Relaxed structures: K3Bi

Hydrostatic pressure was applied to K3Bi. The atoms and the lattice relaxed at each pressure.

K3Bi (Fm-3m), relaxed in r2SCAN (VASP):
{"group": "Fm-3m", "cell": {"a": 8.606}, "sites": [["Bi", "4a", 0, 0, 0], ["K", "4b", 0, 0, 0.5], ["K", "8c", 0.25, 0.25, 0.25]]}

K3Bi (Fm-3m), relaxed in LDA (GPAW):
{"group": "Fm-3m", "cell": {"a": 8.319}, "sites": [["Bi", "4a", 0, 0, 0], ["K", "4b", 0, 0, 0.5], ["K", "8c", 0.25, 0.25, 0.25]]}

K3Bi (Fm-3m), at 0.5 GPa, relaxed in r2SCAN (VASP):
{"group": "Fm-3m", "cell": {"a": 8.508}, "sites": [["Bi", "4a", 0, 0, 0], ["K", "4b", 0, 0, 0.5], ["K", "8c", 0.25, 0.25, 0.25]]}

K3Bi (Fm-3m), at 0.5 GPa, relaxed in PBEsol (VASP):
{"group": "Fm-3m", "cell": {"a": 8.45}, "sites": [["Bi", "4a", 0, 0, 0], ["K", "4b", 0, 0, 0.5], ["K", "8c", 0.25, 0.25, 0.25]]}

K3Bi (Fm-3m), at 0.5 GPa, relaxed in LDA (GPAW):
{"group": "Fm-3m", "cell": {"a": 8.237}, "sites": [["Bi", "4a", 0, 0, 0], ["K", "4b", 0, 0, 0.5], ["K", "8c", 0.25, 0.25, 0.25]]}

K3Bi (Fm-3m), at 1 GPa, relaxed in r2SCAN (VASP):
{"group": "Fm-3m", "cell": {"a": 8.423}, "sites": [["Bi", "4a", 0, 0, 0], ["K", "4b", 0, 0, 0.5], ["K", "8c", 0.25, 0.25, 0.25]]}

K3Bi (Fm-3m), at 1 GPa, relaxed in PBEsol (VASP):
{"group": "Fm-3m", "cell": {"a": 8.363}, "sites": [["Bi", "4a", 0, 0, 0], ["K", "4b", 0, 0, 0.5], ["K", "8c", 0.25, 0.25, 0.25]]}

K3Bi (Fm-3m), at 1 GPa, relaxed in LDA (GPAW):
{"group": "Fm-3m", "cell": {"a": 8.165}, "sites": [["Bi", "4a", 0, 0, 0], ["K", "4b", 0, 0, 0.5], ["K", "8c", 0.25, 0.25, 0.25]]}

K3Bi (Fm-3m), at 1.5 GPa, relaxed in r2SCAN (VASP):
{"group": "Fm-3m", "cell": {"a": 8.347}, "sites": [["Bi", "4a", 0, 0, 0], ["K", "4b", 0, 0, 0.5], ["K", "8c", 0.25, 0.25, 0.25]]}

K3Bi (Fm-3m), at 1.5 GPa, relaxed in PBEsol (VASP):
{"group": "Fm-3m", "cell": {"a": 8.286}, "sites": [["Bi", "4a", 0, 0, 0], ["K", "4b", 0, 0, 0.5], ["K", "8c", 0.25, 0.25, 0.25]]}

K3Bi (Fm-3m), at 1.5 GPa, relaxed in LDA (GPAW):
{"group": "Fm-3m", "cell": {"a": 8.1}, "sites": [["Bi", "4a", 0, 0, 0], ["K", "4b", 0, 0, 0.5], ["K", "8c", 0.25, 0.25, 0.25]]}
